Relaxed structures: In2PO5

In In2PO5, a fraction x of the In atoms was replaced by Al. Every composition used one cell of 16 atoms with 4 of these sites, and the atoms and the lattice relaxed.

In2PO5 (P-1), relaxed in r2SCAN (VASP):
{"group": "P-1", "cell": {"a": 5.263, "b": 6.374, "c": 6.832, "alpha": 107.63, "beta": 109.31, "gamma": 95.71}, "sites": [["In", "2i", 0.1675, 0.6315, 0.2707], ["In", "2i", 0.4311, 0.212, 0.9875], ["O", "2i", 0.0568, 0.9368, 0.2254], ["O", "2i", 0.0782, 0.7328, 0.5628], ["O", "2i", 0.244, 0.5133, 0.9638], ["O", "2i", 0.291, 0.3245, 0.2891], ["O", "2i", 0.3979, 0.1935, 0.61], ["P", "2i", 0.1656, 0.1805, 0.3956]]}

AlIn3P2O10 (P1), relaxed in PBEsol (VASP):
16
Lattice="5.0523 -0.3574 0.0135 -1.0437 6.478 -0.179 -1.9908 -2.3533 6.172" pbc="T T T"
Al 2.41 4.446 -0.118
In 2.199 0.683 0.05
O 3.17 2.771 0.072
O 3.625 5.142 1.132
O 0.487 1.412 1.491
In -0.392 3.436 1.546
P -0.193 0.253 2.279
O 1.352 4.034 2.473
O 3.458 0.409 2.662
O -1.548 3.433 3.353
O 0.657 -0.209 3.454
P 2.112 3.608 3.727
In 2.491 0.372 4.493
O 1.362 2.437 4.489
O 3.252 -1.66 4.878
O -1.256 1.568 5.913

AlInPO5 (P1), relaxed in PBEsol (VASP):
16
Lattice="4.9286 -0.286 0.0266 -0.9473 6.3701 -0.3221 -1.9523 -2.4755 6.0274" pbc="T T T"
O 0.826 3.336 -0.145
Al 1.663 1.693 -0.021
O 3.302 2.323 0.211
O -0.905 5.196 0.997
Al -0.385 3.388 1.33
O 0.606 1.299 1.475
P -0.08 0.091 2.214
O 1.163 3.847 2.391
O 3.366 0.152 2.452
O -1.389 3.228 2.84
P 2.192 3.396 3.425
O 0.53 -0.19 3.589
In 2.398 0.214 4.348
O 1.643 2.236 4.291
O -1.537 -1.476 4.712
In -0.137 2.898 5.693

Al3InP2O10 (P1), relaxed in PBEsol (VASP):
16
Lattice="4.8323 -0.0996 0.0751 -0.7059 6.074 -0.125 -1.9417 -2.2711 5.6487" pbc="T T T"
O 3.319 2.488 0.257
O -0.74 5.055 1.138
Al -0.196 3.201 1.33
O 0.611 1.389 1.498
P -0.07 0.185 2.237
O 1.434 3.818 2.172
O 3.325 0.44 2.685
O -1.079 3.156 2.912
P 2.321 3.433 3.356
O 0.705 -0.178 3.543
O 1.716 2.217 4.109
Al 2.32 0.418 4.279
O 3.111 -1.427 4.485
O -1.118 0.943 5.369
Al -0.159 -0.629 5.491
In 0.035 2.847 5.579

Al2PO5 (P-1), relaxed in PBEsol (VASP):
{"group": "P-1", "cell": {"a": 4.738, "b": 5.908, "c": 6.33, "alpha": 108.59, "beta": 107.22, "gamma": 96.33}, "sites": [["Al", "2i", 0.1581, 0.6293, 0.2462], ["Al", "2i", 0.4204, 0.2229, 0.9868], ["O", "2i", 0.0365, 0.9176, 0.2128], ["O", "2i", 0.0969, 0.7235, 0.5335], ["O", "2i", 0.2402, 0.5296, 0.9561], ["O", "2i", 0.2796, 0.3381, 0.2659], ["O", "2i", 0.4269, 0.2042, 0.6185], ["P", "2i", 0.1627, 0.1864, 0.3974]]}
